Relaxed structures: Sr2HfTiO6

Shear strain was applied to Sr2HfTiO6 between [001] and [100]. The strain is the decrease of the right angle between them, in hundredths of a radian. Indices refer to the conventional cell of the ordered crystal (Amm2). On the cubic axes of the simpler crystal in which Ti and Hf aren't told apart, [001] is of the type <110> and [100] is of the type <100>. Only the atoms relaxed in the strained cells.

Sr2HfTiO6 (Amm2), +1.5% shear strain between [001] and [100], relaxed in r2SCAN (VASP):
{"group": "Cm", "cell": {"a": 5.742, "b": 5.712, "c": 7.96, "beta": 90.86}, "sites": [["Hf", "2a", 0.0059, 0.5, 0.2534], ["O", "2a", 0.0192, 0.5, 0.5123], ["O", "2a", 0.0201, 0.5, 0.993], ["O", "4b", 0.2624, 0.2528, 0.2516], ["O", "4b", 0.2642, 0.2457, 0.7522], ["Sr", "2a", 0.4892, 0.5, 0.9945], ["Sr", "2a", 0.4895, 0.5, 0.5147], ["Ti", "2a", 0.4806, 0, 0.7533]]}

Sr2HfTiO6 (Amm2), +1.5% shear strain between [001] and [100], relaxed in PBEsol (VASP):
{"group": "Cm", "cell": {"a": 5.738, "b": 5.695, "c": 7.92, "beta": 90.86}, "sites": [["Hf", "2a", 0.0059, 0.5, 0.2535], ["O", "2a", 0.0226, 0.5, 0.5127], ["O", "2a", 0.0234, 0.5, 0.9925], ["O", "4b", 0.264, 0.2459, 0.752], ["O", "4b", 0.2661, 0.2553, 0.2508], ["Sr", "2a", 0.4839, 0.5, 0.995], ["Sr", "2a", 0.4841, 0.5, 0.5161], ["Ti", "2a", 0.4777, 0, 0.7535]]}

Sr2HfTiO6 (Amm2), +3% shear strain between [001] and [100], relaxed in r2SCAN (VASP):
{"group": "Cm", "cell": {"a": 5.743, "b": 5.712, "c": 7.961, "beta": 91.72}, "sites": [["Hf", "2a", 0.0059, 0.5, 0.2539], ["O", "2a", 0.0188, 0.5, 0.5121], ["O", "2a", 0.0206, 0.5, 0.9928], ["O", "4b", 0.2627, 0.253, 0.2502], ["O", "4b", 0.2644, 0.2458, 0.7515], ["Sr", "2a", 0.4886, 0.5, 0.9964], ["Sr", "2a", 0.4891, 0.5, 0.5165], ["Ti", "2a", 0.4806, 0, 0.7538]]}

Sr2HfTiO6 (Amm2), +3% shear strain between [001] and [100], relaxed in PBEsol (VASP):
{"group": "Cm", "cell": {"a": 5.739, "b": 5.695, "c": 7.921, "beta": 91.72}, "sites": [["Hf", "2a", 0.0059, 0.5, 0.2541], ["O", "2a", 0.0222, 0.5, 0.5124], ["O", "2a", 0.0239, 0.5, 0.9923], ["O", "4b", 0.2642, 0.246, 0.7511], ["O", "4b", 0.2663, 0.2554, 0.2488], ["Sr", "2a", 0.4833, 0.5, 0.9976], ["Sr", "2a", 0.4837, 0.5, 0.5187], ["Ti", "2a", 0.4778, 0, 0.7541]]}

Sr2HfTiO6 (Amm2), +4.5% shear strain between [001] and [100], relaxed in r2SCAN (VASP):
{"group": "Cm", "cell": {"a": 5.743, "b": 5.712, "c": 7.962, "beta": 92.58}, "sites": [["Hf", "2a", 0.006, 0.5, 0.2543], ["O", "2a", 0.0183, 0.5, 0.5118], ["O", "2a", 0.0212, 0.5, 0.9926], ["O", "4b", 0.2633, 0.2534, 0.2489], ["O", "4b", 0.2647, 0.246, 0.7508], ["Sr", "2a", 0.4876, 0.5, 0.9983], ["Sr", "2a", 0.4882, 0.5, 0.5184], ["Ti", "2a", 0.4806, 0, 0.7542]]}

Sr2HfTiO6 (Amm2), +4.5% shear strain between [001] and [100], relaxed in PBEsol (VASP):
{"group": "Cm", "cell": {"a": 5.739, "b": 5.695, "c": 7.922, "beta": 92.58}, "sites": [["Hf", "2a", 0.006, 0.5, 0.2546], ["O", "2a", 0.0218, 0.5, 0.5121], ["O", "2a", 0.0244, 0.5, 0.992], ["O", "4b", 0.2646, 0.2462, 0.7502], ["O", "4b", 0.2665, 0.2556, 0.2472], ["Sr", "2a", 0.4825, 0.5, 0.9998], ["Sr", "2a", 0.483, 0.5, 0.521], ["Ti", "2a", 0.4779, 0, 0.7545]]}
